Relaxed structures: NaMoO2

Films of NaMoO2 with (11-20) faces were cut to different thicknesses. Each has the bulk's composition, and bare surfaces. Indices refer to the conventional cell of the ordered crystal (R-3m). The in-plane lattice was held at the bulk's, and all atoms relaxed.

The (11-20) surface of NaMoO2 (R-3m), 4.2 Å film, relaxed in PBEsol (VASP):
12
Lattice="6.1349 0.0005 0 -1.3024 4.7187 0 0 0 15.8266" pbc="T T F"
Na 3.067 0 6.16
O 0.927 1.16 6.473
O 3.906 3.559 6.473
Mo -0.651 2.359 6.723
Mo 0 0 7.913
O 4.308 1.168 7.913
Na 2.416 2.36 7.913
O 0.525 3.551 7.913
Mo -0.651 2.359 9.104
O 0.927 1.16 9.354
O 3.906 3.559 9.354
Na 3.067 0 9.667

The (11-20) surface of NaMoO2 (R-3m), 5.7 Å film, relaxed in PBEsol (VASP):
16
Lattice="6.1349 0.0005 0 -1.3024 4.7187 0 0 0 17.2399" pbc="T T F"
Na 3.067 0 6.119
O 0.948 1.185 6.501
O 3.885 3.534 6.501
Mo -0.651 2.359 6.923
Mo 0 0 7.777
O 4.287 1.08 7.78
Na 2.416 2.36 7.833
O 0.546 3.639 7.78
Na 3.067 0 9.407
O 1.197 1.28 9.46
Mo -0.651 2.359 9.462
O 3.635 3.44 9.46
Mo 0 0 10.316
O 4.536 1.175 10.739
O 0.297 3.544 10.739
Na 2.416 2.36 11.121

The (11-20) surface of NaMoO2 (R-3m), 7.1 Å film, relaxed in PBEsol (VASP):
20
Lattice="6.1349 0.0005 0 -1.3024 4.7187 0 0 0 18.6532" pbc="T T F"
Na 3.067 0 6.128
O 0.916 1.18 6.435
O 3.916 3.539 6.435
Mo -0.651 2.359 6.805
Na 2.416 2.36 7.772
Mo 0 0 7.935
O 4.338 1.176 7.902
O 0.494 3.543 7.902
Na 3.067 0 9.327
O 1.108 1.211 9.327
Mo -0.651 2.359 9.327
O 3.725 3.508 9.327
Mo 0 0 10.718
O 4.338 1.176 10.751
O 0.494 3.543 10.751
Na 2.416 2.36 10.881
Mo -0.651 2.359 11.848
O 0.916 1.18 12.218
O 3.916 3.539 12.218
Na 3.067 0 12.526

The (11-20) surface of NaMoO2 (R-3m), 8.5 Å film, relaxed in PBEsol (VASP):
24
Lattice="6.1349 0.0005 0 -1.3024 4.7187 0 0 0 20.0665" pbc="T T F"
Na 3.067 0 6.109
O 0.944 1.185 6.385
O 3.889 3.534 6.385
Mo -0.651 2.359 6.834
Na 2.416 2.36 7.731
Mo 0 0 7.757
O 4.336 1.154 7.885
O 0.497 3.566 7.885
Na 3.067 0 9.34
O 1.074 1.136 9.282
O 3.758 3.583 9.282
Mo -0.651 2.359 9.421
Mo 0 0 10.646
Na 2.416 2.36 10.727
O 4.41 1.224 10.785
O 0.423 3.495 10.785
O 1.148 1.206 12.181
O 3.685 3.513 12.181
Na 3.067 0 12.335
Mo -0.651 2.359 12.309
Mo 0 0 13.233
O 4.54 1.175 13.681
O 0.293 3.545 13.681
Na 2.416 2.36 13.957
